Relaxed structures: TaSn2PtS8

Biaxial strain was applied to TaSn2PtS8 in the (001) plane. Positive strain is tensile. Indices refer to the conventional cell of the ordered crystal (P2/m). On the hexagonal axes of the simpler crystal in which Ta and Pt aren't told apart, (001) is of the type {0001}. The atoms and the rest of the lattice relaxed, so that the only stress is the imposed one.

TaSn2PtS8 (P2/m), unstable to distortion according to a learned potential, relaxed in rev-vdW-DF2 (VASP):
{"group": "P2/m", "cell": {"a": 6.226, "b": 3.597, "c": 11.42, "beta": 90.05}, "sites": [["Pt", "1a", 0, 0, 0], ["S", "2m", 0.3273, 0, 0.1197], ["S", "2m", 0.3339, 0, 0.6334], ["S", "2n", 0.1642, 0.5, 0.8857], ["S", "2n", 0.1665, 0.5, 0.368], ["Sn", "1c", 0, 0, 0.5], ["Sn", "1h", 0.5, 0.5, 0.5], ["Ta", "1e", 0.5, 0.5, 0]]}

TaSn2PtS8 (P2/m), -1% biaxial strain in the (001) plane, relaxed in r2SCAN+rVV10 (VASP):
{"group": "P2/m", "cell": {"a": 6.139, "b": 3.55, "c": 11.702, "beta": 90.03}, "sites": [["Pt", "1a", 0, 0, 0], ["S", "2m", 0.3266, 0, 0.1179], ["S", "2m", 0.3339, 0, 0.6291], ["S", "2n", 0.1635, 0.5, 0.8871], ["S", "2n", 0.1666, 0.5, 0.3719], ["Sn", "1c", 0, 0, 0.5], ["Sn", "1h", 0.5, 0.5, 0.5], ["Ta", "1e", 0.5, 0.5, 0]]}

TaSn2PtS8 (P2/m), -1% biaxial strain in the (001) plane, relaxed in rev-vdW-DF2 (VASP):
{"group": "P2/m", "cell": {"a": 6.164, "b": 3.561, "c": 11.536, "beta": 90.01}, "sites": [["Pt", "1a", 0, 0, 0], ["S", "2m", 0.3272, 0, 0.1203], ["S", "2m", 0.3338, 0, 0.6331], ["S", "2n", 0.164, 0.5, 0.8848], ["S", "2n", 0.1667, 0.5, 0.3682], ["Sn", "1c", 0, 0, 0.5], ["Sn", "1h", 0.5, 0.5, 0.5], ["Ta", "1e", 0.5, 0.5, 0]]}

TaSn2PtS8 (P2/m), -0.5% biaxial strain in the (001) plane, relaxed in r2SCAN+rVV10 (VASP):
{"group": "P2/m", "cell": {"a": 6.17, "b": 3.568, "c": 11.651, "beta": 90.05}, "sites": [["Pt", "1a", 0, 0, 0], ["S", "2m", 0.3266, 0, 0.1175], ["S", "2m", 0.3339, 0, 0.6292], ["S", "2n", 0.1636, 0.5, 0.8875], ["S", "2n", 0.1665, 0.5, 0.3719], ["Sn", "1c", 0, 0, 0.5], ["Sn", "1h", 0.5, 0.5, 0.5], ["Ta", "1e", 0.5, 0.5, 0]]}

TaSn2PtS8 (P2/m), -0.5% biaxial strain in the (001) plane, relaxed in rev-vdW-DF2 (VASP):
{"group": "P2/m", "cell": {"a": 6.195, "b": 3.579, "c": 11.484, "beta": 90.02}, "sites": [["Pt", "1a", 0, 0, 0], ["S", "2m", 0.3272, 0, 0.1199], ["S", "2m", 0.3338, 0, 0.6332], ["S", "2n", 0.1641, 0.5, 0.8853], ["S", "2n", 0.1666, 0.5, 0.3682], ["Sn", "1c", 0, 0, 0.5], ["Sn", "1h", 0.5, 0.5, 0.5], ["Ta", "1e", 0.5, 0.5, 0]]}

TaSn2PtS8 (P2/m), +0.5% biaxial strain in the (001) plane, relaxed in r2SCAN+rVV10 (VASP):
{"group": "P2/m", "cell": {"a": 6.232, "b": 3.604, "c": 11.546, "beta": 90.08}, "sites": [["Pt", "1a", 0, 0, 0], ["S", "2m", 0.3266, 0, 0.1168], ["S", "2m", 0.334, 0, 0.6293], ["S", "2n", 0.1641, 0.5, 0.8884], ["S", "2n", 0.1664, 0.5, 0.3718], ["Sn", "1c", 0, 0, 0.5], ["Sn", "1h", 0.5, 0.5, 0.5], ["Ta", "1e", 0.5, 0.5, 0]]}

TaSn2PtS8 (P2/m), +0.5% biaxial strain in the (001) plane, relaxed in rev-vdW-DF2 (VASP):
{"group": "P2/m", "cell": {"a": 6.257, "b": 3.615, "c": 11.376, "beta": 90.08}, "sites": [["Pt", "1a", 0, 0, 0], ["S", "2m", 0.3274, 0, 0.1193], ["S", "2m", 0.334, 0, 0.6334], ["S", "2n", 0.1643, 0.5, 0.8862], ["S", "2n", 0.1664, 0.5, 0.368], ["Sn", "1c", 0, 0, 0.5], ["Sn", "1h", 0.5, 0.5, 0.5], ["Ta", "1e", 0.5, 0.5, 0]]}

TaSn2PtS8 (P2/m), +1% biaxial strain in the (001) plane, relaxed in r2SCAN+rVV10 (VASP):
{"group": "P2/m", "cell": {"a": 6.263, "b": 3.622, "c": 11.494, "beta": 90.08}, "sites": [["Pt", "1a", 0, 0, 0], ["S", "2m", 0.3266, 0, 0.1164], ["S", "2m", 0.334, 0, 0.6293], ["S", "2n", 0.1644, 0.5, 0.8889], ["S", "2n", 0.1664, 0.5, 0.3717], ["Sn", "1c", 0, 0, 0.5], ["Sn", "1h", 0.5, 0.5, 0.5], ["Ta", "1e", 0.5, 0.5, 0]]}

TaSn2PtS8 (P2/m), +1% biaxial strain in the (001) plane, relaxed in rev-vdW-DF2 (VASP):
{"group": "P2/m", "cell": {"a": 6.288, "b": 3.633, "c": 11.321, "beta": 90.09}, "sites": [["Pt", "1a", 0, 0, 0], ["S", "2m", 0.3273, 0, 0.1189], ["S", "2m", 0.3341, 0, 0.6335], ["S", "2n", 0.1646, 0.5, 0.8866], ["S", "2n", 0.1663, 0.5, 0.3679], ["Sn", "1c", 0, 0, 0.5], ["Sn", "1h", 0.5, 0.5, 0.5], ["Ta", "1e", 0.5, 0.5, 0]]}

TaSn2PtS8 (P2/m), +1% biaxial strain in the (001) plane, other dimensions held, relaxed in r2SCAN+rVV10 (VASP):
{"group": "P2/m", "cell": {"a": 6.263, "b": 3.622, "c": 11.599, "beta": 90.06}, "sites": [["Pt", "1a", 0, 0, 0], ["S", "2m", 0.3265, 0, 0.1155], ["S", "2m", 0.3339, 0, 0.6282], ["S", "2n", 0.1645, 0.5, 0.8898], ["S", "2n", 0.1665, 0.5, 0.3727], ["Sn", "1c", 0, 0, 0.5], ["Sn", "1h", 0.5, 0.5, 0.5], ["Ta", "1e", 0.5, 0.5, 0]]}

TaSn2PtS8 (P2/m), +1% biaxial strain in the (001) plane, other dimensions held, relaxed in rev-vdW-DF2 (VASP):
{"group": "P2/m", "cell": {"a": 6.288, "b": 3.633, "c": 11.431, "beta": 90.05}, "sites": [["Pt", "1a", 0, 0, 0], ["S", "2m", 0.3272, 0, 0.1179], ["S", "2m", 0.3339, 0, 0.6322], ["S", "2n", 0.1646, 0.5, 0.8876], ["S", "2n", 0.1665, 0.5, 0.369], ["Sn", "1c", 0, 0, 0.5], ["Sn", "1h", 0.5, 0.5, 0.5], ["Ta", "1e", 0.5, 0.5, 0]]}
